Trigonal Hf3ZrAl2 from first principles

This crystal was built from Zr2Al (P63/mmc) by replacing 75% of the Zr by Hf in an ordered pattern.

How was it computed?
Structure relaxed by r2SCAN in a DFT program. Relaxed separately: the hybrid HSE06 and PBEsol.

Computing times, on virtual CPUs of a shared AMD EPYC server
Method | k-points | One run
r2SCAN | 8×8×6 | 46 s on 1 CPU
PBEsol | 8×8×6 | 21 s on 1 CPU
HSE06 | 7×7×5 | 43 s on 4 CPUs
One run is the wall time to compute the 6-atom cell from scratch, at fixed geometry with those k-points, plus any analysis of its bands, orbitals and charges, which differs between methods.

HSE06 tends to make a metal's bands too wide and its moments too large, so a GGA is often nearer to measurement. The density of states is a broadened average over interpolated bands, and can be 20% or more from the value at the Fermi level itself.

What does the calculation predict?
Formation energy (eV/atom): r2SCAN gives −0.330, HSE06 gives −0.314, PBEsol gives −0.299
Volume per atom (Å³): r2SCAN gives 19.93, HSE06 gives 20.10, PBEsol gives 19.47
Bulk modulus (GPa): r2SCAN gives 115, HSE06 gives 115, PBEsol gives 117
Density of states within 0.4 eV of E_F (states/eV per atom): r2SCAN gives 0.81, HSE06 gives 0.68, PBEsol gives 0.87
Shear modulus (GPa): r2SCAN gives 65, HSE06 gives 66, PBEsol gives 62
Debye temperature from elasticity (K): r2SCAN gives 320, HSE06 gives 322, PBEsol gives 312

It has no band gap in r2SCAN, and the states at the Fermi level are mainly Hf d and Zr d. It has none in HSE06 either.

What is known of its stability?
At 0 K, PBEsol finds no imaginary vibration at the zone centre. Its r2SCAN energy of mixing from Zr2Al and Hf2Al in the P63/mmc structure is +4 meV/atom.

Where are the atoms?
The crystal is trigonal (P-3m1). Its primitive cell in fractional coordinates:
a, b, c = 4.837, 4.837, 5.902 Å; α, β, γ = 90°, 90°, 120°
Al 0.3333 0.6667 0.7513
Al 0.6667 0.3333 0.2487
Hf 0 0 0
Hf 0.3333 0.6667 0.2484
Hf 0.6667 0.3333 0.7516
Zr 0 0 0.5